Relaxed structures: Y2CoNi

In Y2CoNi, every Ni atom was replaced by Cu or Pt. Each began in the structure of Y2CoNi, and the atoms and the lattice relaxed within its symmetry.

Y2CoNi (P4/mmm), spin-polarized, relaxed in r2SCAN (our DFT code):
{"group": "P4/mmm", "cell": {"a": 3.389, "c": 6.728}, "sites": [["Co", "1d", 0.5, 0.5, 0.5], ["Ni", "1c", 0.5, 0.5, 0], ["Y", "2g", 0, 0, 0.2503]]}

Y2CoNi (P4/mmm), spin-polarized, relaxed in PBEsol (our DFT code):
{"group": "P4/mmm", "cell": {"a": 3.313, "c": 6.639}, "sites": [["Co", "1d", 0.5, 0.5, 0.5], ["Ni", "1c", 0.5, 0.5, 0], ["Y", "2g", 0, 0, 0.2533]]}

Y2CoNi (P4/mmm), spin-polarized, relaxed in LDA (GPAW):
{"group": "P4/mmm", "cell": {"a": 3.263, "c": 6.55}, "sites": [["Co", "1d", 0.5, 0.5, 0.5], ["Ni", "1c", 0.5, 0.5, 0], ["Y", "2g", 0, 0, 0.2535]]}

Y2CoNi (P4/mmm), spin-polarized, relaxed in HSE06 (our DFT code):
{"group": "P4/mmm", "cell": {"a": 3.423, "c": 6.922}, "sites": [["Co", "1d", 0.5, 0.5, 0.5], ["Ni", "1c", 0.5, 0.5, 0], ["Y", "2g", 0, 0, 0.254]]}

Y2CoCu (P4/mmm), spin-polarized, not the ground state, relaxed in PBEsol (our DFT code):
{"group": "P4/mmm", "cell": {"a": 3.346, "c": 6.795}, "sites": [["Co", "1d", 0.5, 0.5, 0.5], ["Cu", "1c", 0.5, 0.5, 0], ["Y", "2g", 0, 0, 0.2609]]}

Y2CoCu (P4/mmm), spin-polarized, not the ground state, relaxed in HSE06 (our DFT code) (doubtful):
{"group": "P4/mmm", "cell": {"a": 3.488, "c": 6.928}, "sites": [["Co", "1d", 0.5, 0.5, 0.5], ["Cu", "1c", 0.5, 0.5, 0], ["Y", "2g", 0, 0, 0.2567]]}

Y2CoPt (P4/mmm), spin-polarized, relaxed in PBEsol (our DFT code):
{"group": "P4/mmm", "cell": {"a": 3.382, "c": 6.752}, "sites": [["Co", "1d", 0.5, 0.5, 0.5], ["Pt", "1c", 0.5, 0.5, 0], ["Y", "2g", 0, 0, 0.2579]]}

Y2CoPt (P4/mmm), spin-polarized, relaxed in LDA (GPAW):
{"group": "P4/mmm", "cell": {"a": 3.341, "c": 6.659}, "sites": [["Co", "1d", 0.5, 0.5, 0.5], ["Pt", "1c", 0.5, 0.5, 0], ["Y", "2g", 0, 0, 0.2598]]}

Y2CoPt (P4/mmm), spin-polarized, relaxed in HSE06 (our DFT code):
{"group": "P4/mmm", "cell": {"a": 3.488, "c": 6.834}, "sites": [["Co", "1d", 0.5, 0.5, 0.5], ["Pt", "1c", 0.5, 0.5, 0], ["Y", "2g", 0, 0, 0.2503]]}

Y2CoPt (P4/mmm), held on the lattice of Y2CoNi, spin-polarized, relaxed in r2SCAN (our DFT code):
{"group": "P4/mmm", "cell": {"a": 3.389, "c": 6.728}, "sites": [["Co", "1d", 0.5, 0.5, 0.5], ["Pt", "1c", 0.5, 0.5, 0], ["Y", "2g", 0, 0, 0.2555]]}

Y2CoPt (P4/mmm), held on the lattice of Y2CoNi, spin-polarized, relaxed in PBEsol (our DFT code):
{"group": "P4/mmm", "cell": {"a": 3.313, "c": 6.639}, "sites": [["Co", "1d", 0.5, 0.5, 0.5], ["Pt", "1c", 0.5, 0.5, 0], ["Y", "2g", 0, 0, 0.2597]]}

Y2CoPt (P4/mmm), held on the lattice of Y2CoNi, spin-polarized, relaxed in LDA (GPAW):
{"group": "P4/mmm", "cell": {"a": 3.263, "c": 6.55}, "sites": [["Co", "1d", 0.5, 0.5, 0.5], ["Pt", "1c", 0.5, 0.5, 0], ["Y", "2g", 0, 0, 0.2618]]}

Y2CoPt (P4/mmm), held on the lattice of Y2CoNi, spin-polarized, relaxed in HSE06 (our DFT code):
{"group": "P4/mmm", "cell": {"a": 3.423, "c": 6.922}, "sites": [["Co", "1d", 0.5, 0.5, 0.5], ["Pt", "1c", 0.5, 0.5, 0], ["Y", "2g", 0, 0, 0.2516]]}
